Relaxed structures: MgInBi

Films of MgInBi were cut with (001) or (010) faces. Each has the bulk's composition, and bare surfaces. Indices refer to the conventional cell of the ordered crystal (Pnma). The in-plane lattice was held at the bulk's, and all atoms relaxed.

The (001) surface of MgInBi (Pnma), 12.8 Å film, relaxed in PBEsol:
18
Lattice="7.7721 0 0 0 5.0077 0 0 0 24.6931" pbc="T T F"
Bi 2.164 3.756 6.643
Mg 7.006 3.756 7.134
In 4.387 1.252 7.35
In 0.652 1.252 7.954
Mg 2.519 3.756 9.56
Bi 5.513 3.756 9.575
Bi 1.602 1.252 10.933
Mg 4.6 1.252 10.894
In 7.451 3.756 11.963
In 3.565 3.756 12.73
Mg 0.713 1.252 13.8
Bi 5.488 1.252 13.761
Bi 1.627 3.756 15.118
Mg 6.405 3.756 15.133
In 4.538 1.252 16.739
In 0.501 1.252 17.344
Mg 3.12 3.756 17.559
Bi 6.05 3.756 18.05

The (001) surface of MgInBi (Pnma), 12.8 Å film, relaxed in r2SCAN:
18
Lattice="8.1022 0 0 0 5.0113 0 0 0 24.6931" pbc="T T F"
Bi 2.188 3.758 6.655
In 4.406 1.253 7.183
Mg 7.441 3.758 7.373
In 0.731 1.253 8.014
Mg 2.684 3.758 9.588
Bi 5.652 3.758 9.557
Bi 1.772 1.253 10.95
Mg 4.784 1.253 10.925
In 7.763 3.758 11.848
In 3.712 3.758 12.845
Bi 5.823 1.253 13.743
Mg 0.733 1.253 13.768
Bi 1.601 3.758 15.136
Mg 6.735 3.758 15.105
In 4.782 1.253 16.679
Mg 3.39 3.758 17.32
In 0.355 1.253 17.51
Bi 6.239 3.758 18.038

The (010) surface of MgInBi (Pnma), 10.0 Å film, relaxed in PBEsol:
24
Lattice="8.5291 0 0 0 7.7721 0 0 0 20.5125" pbc="T T F"
Bi 5.055 2.059 6.372
Bi 7.739 5.945 6.372
In 2.536 0.172 6.609
In 1.729 4.058 6.609
Mg 7.812 1.106 6.783
Mg 4.981 4.992 6.783
In 6.997 3.788 8.826
In 5.797 7.674 8.826
Mg 3.881 2.819 8.973
Mg 0.383 6.705 8.973
Bi 1.022 1.945 9.063
Bi 3.242 5.831 9.063
Bi 5.287 1.941 11.45
Bi 7.507 5.827 11.45
Mg 8.146 1.068 11.539
Mg 4.648 4.954 11.539
In 2.732 0.098 11.686
In 1.532 3.984 11.686
Mg 3.548 2.78 13.729
Mg 0.717 6.667 13.729
In 6.8 3.714 13.903
In 5.993 7.601 13.903
Bi 0.79 1.827 14.14
Bi 3.474 5.713 14.14

The (010) surface of MgInBi (Pnma), 10.0 Å film, relaxed in r2SCAN:
24
Lattice="8.4317 0 0 0 8.1022 0 0 0 20.5125" pbc="T T F"
In 2.557 0.154 6.459
Bi 5.015 2.106 6.456
In 1.659 4.205 6.459
Bi 7.633 6.157 6.456
Mg 7.63 0.94 6.822
Mg 5.018 4.991 6.822
Bi 1.02 1.929 8.899
In 6.972 3.897 8.931
Bi 3.196 5.98 8.899
In 5.676 7.948 8.931
Mg 3.845 2.923 9.054
Mg 0.371 6.974 9.054
Mg 8.06 1.128 11.459
Mg 4.587 5.179 11.459
In 2.756 0.154 11.581
Bi 5.236 2.122 11.614
In 1.46 4.206 11.581
Bi 7.412 6.173 11.614
Mg 3.414 3.111 13.691
Mg 0.802 7.162 13.691
Bi 0.799 1.945 14.057
In 6.773 3.897 14.053
Bi 3.417 5.996 14.057
In 5.875 7.948 14.053
